Relaxed structures: InGaZnO4

One point defect at a time was put into strained InGaZnO4: O vacancy (next to 1 Ga); In interstitial. The perfect cell has 28 atoms. Its lattice was held, and the atoms relaxed.

InGaZnO4 (R3m), under +0.8% of biaxial strain in the (0001) plane (on the ordered crystal's own axes), relaxed in PBE:
{"group": "R3m", "cell": {"a": 3.383, "c": 25.912}, "sites": [["Ga", "3a", 0, 0, 0.7871], ["In", "3a", 0, 0, 0.003], ["O", "3a", 0, 0, 0.1213], ["O", "3a", 0, 0, 0.2955], ["O", "3a", 0, 0, 0.711], ["O", "3a", 0, 0, 0.8638], ["Zn", "3a", 0, 0, 0.2183]]}

A neutral O vacancy (next to 1 Ga) in InGaZnO4 (R3m), under +0.8% of biaxial strain in the (0001) plane (on the ordered crystal's own axes), 28-atom cell, relaxed in PBE:
{"group": "R3m", "cell": {"a": 6.766, "c": 25.912}, "sites": [["Ga", "3a", 0, 0, 0.2077], ["Ga", "9b", 0.168, 0.3359, 0.547], ["In", "3a", 0, 0, 0.9977], ["In", "9b", 0.0042, 0.5021, 0.996], ["O", "3a", 0, 0, 0.1337], ["O", "3a", 0, 0, 0.7039], ["O", "3a", 0, 0, 0.8778], ["O", "9b", 0.0012, 0.5006, 0.7047], ["O", "9b", 0.0029, 0.5015, 0.1375], ["O", "9b", 0.0089, 0.5044, 0.8819], ["O", "9b", 0.1678, 0.3356, 0.6221], ["Zn", "3a", 0, 0, 0.781], ["Zn", "9b", 0.1687, 0.3373, 0.114]]}

A neutral In interstitial in InGaZnO4 (R3m), under +0.8% of biaxial strain in the (0001) plane (on the ordered crystal's own axes), 28-atom cell, relaxed in PBE:
29
Lattice="6.7659 0 0 3.383 5.8595 0 -3.383 1.9532 8.6373" pbc="T T T"
O 6.539 2.084 0.851
O 3.375 2.017 1.017
O 5.015 4.858 1.017
O 8.357 4.941 0.977
Zn 2.043 0.773 1.877
Zn 1.492 4.998 2.909
In 0.096 1.898 2.994
Zn 3.375 2.184 3.22
Zn 4.871 4.775 3.22
O 5.119 2.904 3.603
O 6.668 5.916 3.562
O 1.715 3.216 3.683
O 3.147 5.696 3.683
O -0.011 1.96 5.493
O 3.351 2.017 5.466
O 5.003 4.879 5.466
Ga 5.059 2.938 5.623
Ga 1.653 3.039 5.584
Ga 3.269 5.839 5.584
Ga 6.652 5.925 5.568
O 1.533 4.974 5.782
O -1.726 2.95 7.539
O 1.672 2.934 7.476
O 3.369 5.874 7.476
O -0.178 5.962 7.526
In 0.026 1.938 8.359
In 1.563 4.957 8.409
In 3.3 2 8.608
In 4.993 4.931 8.608
